Relaxed structures: K2TaNbO6

A uniaxial stress strained K2TaNbO6 along [100]. Positive strain is tensile. The atoms and the rest of the lattice relaxed, so that the only stress is the imposed one.

K2TaNbO6 (P4mm), -1.5% uniaxial strain along [100], relaxed in PBE (VASP):
{"group": "Pmm2", "cell": {"a": 3.951, "b": 4.017, "c": 8.309}, "sites": [["K", "1d", 0.5, 0.5, 0.2495], ["K", "1d", 0.5, 0.5, 0.7518], ["Nb", "1a", 0, 0, 0.0093], ["O", "1a", 0, 0, 0.2336], ["O", "1a", 0, 0, 0.7338], ["O", "1b", 0, 0.5, 0.4883], ["O", "1b", 0, 0.5, 0.9901], ["O", "1c", 0.5, 0, 0.4842], ["O", "1c", 0.5, 0, 0.9864], ["Ta", "1a", 0, 0, 0.5081]]}

K2TaNbO6 (P4mm), -0.75% uniaxial strain along [100], relaxed in PBE (VASP):
{"group": "Pmm2", "cell": {"a": 3.981, "b": 4.014, "c": 8.259}, "sites": [["K", "1d", 0.5, 0.5, 0.2486], ["K", "1d", 0.5, 0.5, 0.7509], ["Nb", "1a", 0, 0, 0.0079], ["O", "1a", 0, 0, 0.2345], ["O", "1a", 0, 0, 0.7347], ["O", "1b", 0, 0.5, 0.4878], ["O", "1b", 0, 0.5, 0.9896], ["O", "1c", 0.5, 0, 0.4861], ["O", "1c", 0.5, 0, 0.9879], ["Ta", "1a", 0, 0, 0.5069]]}

K2TaNbO6 (P4mm), +0.75% uniaxial strain along [100], relaxed in PBE (VASP):
{"group": "Pmm2", "cell": {"a": 4.008, "b": 4.041, "c": 8.19}, "sites": [["K", "1d", 0.5, 0.5, 0.2502], ["K", "1d", 0.5, 0.5, 0.7526], ["Nb", "1a", 0, 0, 0.9941], ["O", "1a", 0, 0, 0.264], ["O", "1a", 0, 0, 0.7643], ["O", "1b", 0, 0.5, 0.0098], ["O", "1b", 0, 0.5, 0.5114], ["O", "1c", 0.5, 0, 0.0111], ["O", "1c", 0.5, 0, 0.5128], ["Ta", "1a", 0, 0, 0.495]]}

K2TaNbO6 (P4mm), +1.5% uniaxial strain along [100], relaxed in PBE (VASP):
{"group": "Pmm2", "cell": {"a": 4.005, "b": 4.072, "c": 8.162}, "sites": [["K", "1d", 0.5, 0.5, 0.2506], ["K", "1d", 0.5, 0.5, 0.753], ["Nb", "1a", 0, 0, 0.9949], ["O", "1a", 0, 0, 0.2634], ["O", "1a", 0, 0, 0.7638], ["O", "1b", 0, 0.5, 0.009], ["O", "1b", 0, 0.5, 0.5104], ["O", "1c", 0.5, 0, 0.0113], ["O", "1c", 0.5, 0, 0.5129], ["Ta", "1a", 0, 0, 0.4957]]}

K2TaNbO6 (P4mm), +1.5% uniaxial strain along [100], other dimensions held, relaxed in PBE (VASP):
{"group": "Pmm2", "cell": {"a": 4.011, "b": 4.072, "c": 8.22}, "sites": [["K", "1d", 0.5, 0.5, 0.2498], ["K", "1d", 0.5, 0.5, 0.7522], ["Nb", "1a", 0, 0, 0.9934], ["O", "1a", 0, 0, 0.2649], ["O", "1a", 0, 0, 0.7652], ["O", "1b", 0, 0.5, 0.0093], ["O", "1b", 0, 0.5, 0.5109], ["O", "1c", 0.5, 0, 0.0116], ["O", "1c", 0.5, 0, 0.5134], ["Ta", "1a", 0, 0, 0.4945]]}
